Relaxed structures: ScVSi2S2

In ScVSi2S2, a fraction x of the Sc atoms was replaced by Y. Every composition used one cell of 12 atoms with 2 of these sites, and the atoms and the lattice relaxed.

YVSi2S2 (P4mm), spin-polarized, relaxed in PBEsol (GPAW):
{"group": "P4mm", "cell": {"a": 3.495, "c": 7.958}, "sites": [["S", "1a", 0, 0, 0.593], ["S", "1b", 0.5, 0.5, 0.3608], ["Si", "2c", 0, 0.5, 0.0267], ["V", "1a", 0, 0, 0.2722], ["Y", "1b", 0.5, 0.5, 0.7205]]}
